Relaxed structures: ZrCo6Si6

In ZrCo6Si6, every Co atom was replaced by Ni, Ru or Pt. Each began in the structure of ZrCo6Si6, and the atoms and the lattice relaxed within its symmetry.

ZrCo6Si6 (P6/mmm), relaxed in r2SCAN (VASP):
{"group": "P6/mmm", "cell": {"a": 4.866, "c": 7.469}, "sites": [["Co", "6i", 0, 0.5, 0.2512], ["Si", "2c", "1/3", "2/3", 0], ["Si", "2d", "1/3", "2/3", 0.5], ["Si", "2e", 0, 0, 0.3443], ["Zr", "1a", 0, 0, 0]]}

ZrCo6Si6 (P6/mmm), relaxed in BLYP (VASP):
{"group": "P6/mmm", "cell": {"a": 5.031, "c": 7.542}, "sites": [["Co", "6i", 0, 0.5, 0.2522], ["Si", "2c", "1/3", "2/3", 0], ["Si", "2d", "1/3", "2/3", 0.5], ["Si", "2e", 0, 0, 0.3433], ["Zr", "1a", 0, 0, 0]]}

ZrNi6Si6 (P6/mmm), relaxed in BLYP (VASP):
{"group": "P6/mmm", "cell": {"a": 5.089, "c": 7.62}, "sites": [["Ni", "6i", 0, 0.5, 0.252], ["Si", "2c", "1/3", "2/3", 0], ["Si", "2d", "1/3", "2/3", 0.5], ["Si", "2e", 0, 0, 0.344], ["Zr", "1a", 0, 0, 0]]}

ZrRu6Si6 (P6/mmm), spin-polarized, unstable to distortion according to a learned potential, relaxed in PBEsol (GPAW):
{"group": "P6/mmm", "cell": {"a": 5.304, "c": 7.599}, "sites": [["Ru", "6i", 0, 0.5, 0.2506], ["Si", "2c", "1/3", "2/3", 0], ["Si", "2d", "1/3", "2/3", 0.5], ["Si", "2e", 0, 0, 0.345], ["Zr", "1a", 0, 0, 0]]}

ZrRu6Si6 (P6/mmm), spin-polarized, unstable to distortion according to a learned potential, relaxed in BLYP (VASP):
{"group": "P6/mmm", "cell": {"a": 5.518, "c": 7.588}, "sites": [["Ru", "6i", 0, 0.5, 0.2511], ["Si", "2c", "1/3", "2/3", 0], ["Si", "2d", "1/3", "2/3", 0.5], ["Si", "2e", 0, 0, 0.3433], ["Zr", "1a", 0, 0, 0]]}

ZrPt6Si6 (P6/mmm), unstable to distortion according to a learned potential, relaxed in PBEsol (GPAW):
{"group": "P6/mmm", "cell": {"a": 5.449, "c": 7.773}, "sites": [["Pt", "6i", 0, 0.5, 0.2508], ["Si", "2c", "1/3", "2/3", 0], ["Si", "2d", "1/3", "2/3", 0.5], ["Si", "2e", 0, 0, 0.3444], ["Zr", "1a", 0, 0, 0]]}

ZrPt6Si6 (P6/mmm), unstable to distortion according to a learned potential, relaxed in BLYP (VASP):
{"group": "P6/mmm", "cell": {"a": 5.745, "c": 7.749}, "sites": [["Pt", "6i", 0, 0.5, 0.2497], ["Si", "2c", "1/3", "2/3", 0], ["Si", "2d", "1/3", "2/3", 0.5], ["Si", "2e", 0, 0, 0.3418], ["Zr", "1a", 0, 0, 0]]}

ZrRu6Si6 (P6/mmm), held on the lattice of ZrCo6Si6, relaxed in r2SCAN (VASP):
{"group": "P6/mmm", "cell": {"a": 4.866, "c": 7.469}, "sites": [["Ru", "6i", 0, 0.5, 0.2507], ["Si", "2c", "1/3", "2/3", 0], ["Si", "2d", "1/3", "2/3", 0.5], ["Si", "2e", 0, 0, 0.3498], ["Zr", "1a", 0, 0, 0]]}

ZrRu6Si6 (P6/mmm), held on the lattice of ZrCo6Si6, relaxed in PBEsol (GPAW):
{"group": "P6/mmm", "cell": {"a": 4.859, "c": 7.495}, "sites": [["Ru", "6i", 0, 0.5, 0.2503], ["Si", "2c", "1/3", "2/3", 0], ["Si", "2d", "1/3", "2/3", 0.5], ["Si", "2e", 0, 0, 0.3492], ["Zr", "1a", 0, 0, 0]]}

ZrRu6Si6 (P6/mmm), held on the lattice of ZrCo6Si6, relaxed in BLYP (VASP):
{"group": "P6/mmm", "cell": {"a": 5.031, "c": 7.542}, "sites": [["Ru", "6i", 0, 0.5, 0.2511], ["Si", "2c", "1/3", "2/3", 0], ["Si", "2d", "1/3", "2/3", 0.5], ["Si", "2e", 0, 0, 0.3481], ["Zr", "1a", 0, 0, 0]]}
